Relaxed structures: Co3O4

Biaxial strain was applied to Co3O4 in the (001) plane. Positive strain is tensile. The atoms and the rest of the lattice relaxed, so that the only stress is the imposed one.

Co3O4 (Fd-3m), relaxed in PBE (VASP) (doubtful):
{"group": "Fd-3m", "origin": 2, "cell": {"a": 8.033}, "sites": [["Co", "8a", 0.125, 0.125, 0.125], ["Co", "16d", 0, 0, 0.5], ["O", "32e", 0.0098, 0.0098, 0.7401]]}

Co3O4 (Fd-3m), +1.5% biaxial strain in the (001) plane, relaxed in PBE (VASP) (doubtful):
{"group": "I4_1/amd", "origin": 2, "cell": {"a": 5.766, "c": 7.823}, "sites": [["Co", "4a", 0, 0.25, 0.875], ["Co", "8d", 0, 0, 0.5], ["O", "16h", 0, 0.0249, 0.2541]]}

Co3O4 (Fd-3m), +3% biaxial strain in the (001) plane, relaxed in PBE (VASP) (doubtful):
{"group": "I4_1/amd", "origin": 2, "cell": {"a": 5.851, "c": 7.631}, "sites": [["Co", "4a", 0, 0.25, 0.875], ["Co", "8d", 0, 0, 0.5], ["O", "16h", 0, 0.029, 0.2489]]}

Co3O4 (Fd-3m), +4.5% biaxial strain in the (001) plane, relaxed in PBE (VASP) (doubtful):
{"group": "I4_1/amd", "origin": 2, "cell": {"a": 5.936, "c": 7.402}, "sites": [["Co", "4a", 0, 0.25, 0.875], ["Co", "8d", 0, 0, 0.5], ["O", "16h", 0, 0.0336, 0.2423]]}

Co3O4 (Fd-3m), +4.5% biaxial strain in the (001) plane, other dimensions held, relaxed in PBE (VASP) (doubtful):
{"group": "I4_1/amd", "origin": 2, "cell": {"a": 5.936, "c": 8.033}, "sites": [["Co", "4a", 0, 0.25, 0.875], ["Co", "8d", 0, 0, 0.5], ["O", "16h", 0, 0.0259, 0.2563]]}
